Relaxed structures: La8IrPt5

The amount of Hf in La8IrPt5 was varied, by putting it in place of one La atom (next to 3 Pt) in cells of 28 and 14 atoms. In each cell the atoms and the lattice relaxed.

La8IrPt5 (I-4), relaxed in r2SCAN+rVV10:
{"group": "I-4", "cell": {"a": 9.034, "c": 9.138}, "sites": [["Ir", "2a", 0, 0, 0], ["La", "8g", 0.0575, 0.6977, 0.0642], ["La", "8g", 0.0582, 0.8112, 0.6861], ["Pt", "2d", 0, 0.5, 0.75], ["Pt", "8g", 0.1215, 0.7505, 0.3762]]}

La8IrPt5 (I-4), relaxed in HSE06:
{"group": "I-4", "cell": {"a": 9.108, "c": 9.221}, "sites": [["Ir", "2a", 0, 0, 0], ["La", "8g", 0.0547, 0.7002, 0.0658], ["La", "8g", 0.0561, 0.8091, 0.6842], ["Pt", "2d", 0, 0.5, 0.75], ["Pt", "8g", 0.1218, 0.7509, 0.3758]]}

Hf substituting for La (next to 3 Pt) in La8IrPt5 (I-4), 6.25% Hf, relaxed in r2SCAN:
28
Lattice="0.0036 9.0091 0.2695 9.0523 0.0048 0.2982 -0.2985 -0.2709 -9.2673" pbc="T T T"
La 0.229 6.192 -8.614
La 8.381 2.566 -8.201
Pt 6.415 5.173 -7.969
Pt 2.041 3.175 -7.779
La 4.787 2.445 -7.655
La 3.627 5.854 -6.956
La 1.722 0.31 -6.407
Pt 4.487 8.677 -6.386
La 7.278 8.431 -5.773
Pt 0.728 6.489 -5.744
La 6.998 4.808 -5.182
Pt 7.993 2.006 -4.964
La 1.426 3.695 -4.787
Ir 4.306 4.543 -4.194
La 4.942 1.838 -3.95
Pt 1.734 0.964 -3.575
La 4.086 7.269 -3.515
La 0.416 7.21 -2.961
Pt 6.786 8.275 -2.835
Hf 8.259 1.542 -2.247
Pt 0.121 4.114 -2.06
La 6.435 4.9 -1.558
La 2.944 4.118 -1.405
Pt 5.689 2.086 -1.132
La 2.522 0.585 -0.804
Pt 3.432 6.821 -0.614
Ir 8.852 0.124 0.055
La 6.117 8.33 0.05

Hf substituting for La (next to 3 Pt) in La8IrPt5 (I-4), 6.25% Hf, relaxed in PBEsol:
28
Lattice="0.0052 8.8787 0.2342 8.9084 0.007 0.2363 -0.2362 -0.236 -9.0928" pbc="T T T"
La 0.311 6.065 -8.478
La 8.233 2.551 -8.098
Pt 6.41 5.191 -7.808
Pt 2.034 3.178 -7.694
La 4.77 2.481 -7.458
La 3.652 5.816 -6.914
Pt 4.403 8.607 -6.376
La 1.66 0.342 -6.316
La 7.181 8.242 -5.803
Pt 0.822 6.42 -5.632
Pt 7.88 1.943 -4.958
La 6.969 4.756 -5.038
La 1.464 3.665 -4.76
Ir 4.275 4.454 -4.205
La 4.891 1.766 -3.908
Pt 1.778 0.986 -3.483
La 3.972 7.182 -3.546
La 0.438 7.122 -2.875
Pt 6.692 8.161 -2.907
Hf 8.172 1.553 -2.263
Pt 0.072 4.12 -2.064
La 6.266 4.893 -1.557
La 2.887 3.995 -1.454
Pt 5.632 2.103 -1.107
La 2.547 0.583 -0.735
Pt 3.395 6.69 -0.701
La 6.042 8.237 -0.054
Ir 8.753 0.112 0.028

Hf substituting for La (next to 3 Pt) in La8IrPt5 (I-4), 6.25% Hf, relaxed in r2SCAN+rVV10:
28
Lattice="-0.0002 8.9525 0.2382 8.9913 0.0011 0.2597 -0.2597 -0.2395 -9.1828" pbc="T T T"
La 0.267 6.153 -8.56
La 8.324 2.571 -8.17
Pt 6.42 5.203 -7.904
Pt 2.047 3.185 -7.75
La 4.795 2.478 -7.558
La 3.64 5.848 -6.955
La 1.703 0.333 -6.369
Pt 4.458 8.66 -6.395
La 7.247 8.365 -5.791
Pt 0.787 6.469 -5.699
La 6.991 4.809 -5.12
Pt 7.948 2.002 -4.98
La 1.451 3.691 -4.786
Ir 4.295 4.502 -4.221
La 4.919 1.812 -3.937
Pt 1.753 0.988 -3.534
La 4.037 7.237 -3.548
La 0.445 7.168 -2.923
Pt 6.747 8.184 -2.876
Hf 8.216 1.531 -2.277
Pt 0.098 4.106 -2.08
La 6.364 4.901 -1.574
La 2.92 4.064 -1.437
Pt 5.672 2.091 -1.123
La 2.534 0.596 -0.771
Pt 3.405 6.77 -0.674
Ir 8.809 0.111 0.024
La 6.077 8.289 -0.009

Hf substituting for La (next to 3 Pt) in La8IrPt5 (I-4), 6.25% Hf, relaxed in HSE06:
28
Lattice="0.0032 9.037 0.2905 9.0614 0.0047 0.3098 -0.3096 -0.2924 -9.2976" pbc="T T T"
La 0.216 6.218 -8.628
La 8.407 2.561 -8.215
Pt 6.383 5.152 -8.009
Pt 2.038 3.184 -7.762
La 4.785 2.425 -7.715
La 3.616 5.839 -6.921
La 1.742 0.286 -6.459
Pt 4.505 8.674 -6.369
Pt 0.708 6.476 -5.755
La 7.287 8.47 -5.742
La 6.994 4.797 -5.23
Pt 8.02 1.997 -4.937
La 1.412 3.677 -4.759
Ir 4.299 4.568 -4.156
La 4.942 1.857 -3.965
Pt 1.679 0.933 -3.638
La 4.114 7.287 -3.488
La 0.406 7.23 -2.981
Pt 6.779 8.323 -2.8
Hf 8.252 1.534 -2.213
Pt 0.143 4.105 -2.034
La 6.459 4.891 -1.57
La 2.948 4.165 -1.365
Pt 5.669 2.069 -1.146
La 2.508 0.589 -0.859
Pt 3.439 6.862 -0.557
Ir 8.851 0.124 0.07
La 6.121 8.343 0.093

Hf substituting for La (next to 3 Pt) in La8IrPt5 (I-4), 12.5% Hf, relaxed in r2SCAN:
14
Lattice="-4.32 4.5787 4.6297 4.5915 -4.2781 4.6066 4.3792 4.3417 -4.3328" pbc="T T T"
La 2.95 4.063 -1.391
Pt 5.609 2.106 -1.129
La 0.609 6.422 0.672
La -0.312 2.855 0.794
Pt 2.377 3.806 1.524
La 5.057 2.797 1.633
Pt 4.737 -0.239 2.55
La 2.029 0.576 2.774
La -1.769 5.096 3.77
Pt -0.784 2.292 4.014
La 1.715 3.929 4.443
Ir 4.429 -4.114 4.48
Pt 1.996 1.185 5.627
Hf -0.505 1.766 6.737

Hf substituting for La (next to 3 Pt) in La8IrPt5 (I-4), 12.5% Hf, relaxed in PBEsol:
14
Lattice="-4.2791 4.5149 4.571 4.5 -4.226 4.5109 4.3342 4.2869 -4.2867" pbc="T T T"
La 2.907 3.953 -1.423
Pt 5.545 2.085 -1.127
La 0.593 6.295 0.635
La -0.367 2.838 0.787
Pt 2.334 3.751 1.457
La 4.99 2.755 1.623
Pt 4.616 -0.201 2.461
La 1.932 0.588 2.689
La -1.724 5.039 3.765
Pt -0.799 2.232 3.923
La 1.679 3.873 4.337
Ir 4.358 -4.059 4.426
Pt 1.97 1.178 5.544
Hf -0.511 1.746 6.629

Hf substituting for La (next to 3 Pt) in La8IrPt5 (I-4), 12.5% Hf, relaxed in r2SCAN+rVV10:
14
Lattice="-4.318 4.5389 4.5863 4.5505 -4.2734 4.5592 4.3688 4.3288 -4.3245" pbc="T T T"
La 2.944 4.021 -1.41
Pt 5.594 2.093 -1.139
La 0.587 6.363 0.625
La -0.342 2.845 0.782
Pt 2.358 3.739 1.477
La 5.047 2.771 1.618
Pt 4.694 -0.243 2.5
La 1.993 0.566 2.721
La -1.769 5.085 3.76
Pt -0.814 2.278 3.95
Ir 4.393 -4.116 4.437
La 1.686 3.893 4.369
Pt 1.968 1.177 5.571
Hf -0.533 1.726 6.656

Hf substituting for La (next to 3 Pt) in La8IrPt5 (I-4), 12.5% Hf, relaxed in HSE06:
14
Lattice="-4.3162 4.5906 4.6384 4.6048 -4.2876 4.6298 4.3787 4.3542 -4.3389" pbc="T T T"
La 2.954 4.097 -1.374
Pt 5.604 2.097 -1.126
Ir 8.814 0.222 0.156
La 0.623 6.458 0.671
La -0.282 2.853 0.797
Pt 2.367 3.857 1.549
La 5.056 2.822 1.618
Pt 4.77 -0.248 2.587
La 2.054 0.563 2.776
La -1.764 5.097 3.735
Pt -0.745 2.292 4.064
La 1.724 3.931 4.48
Pt 1.961 1.186 5.614
Hf -0.504 1.77 6.792
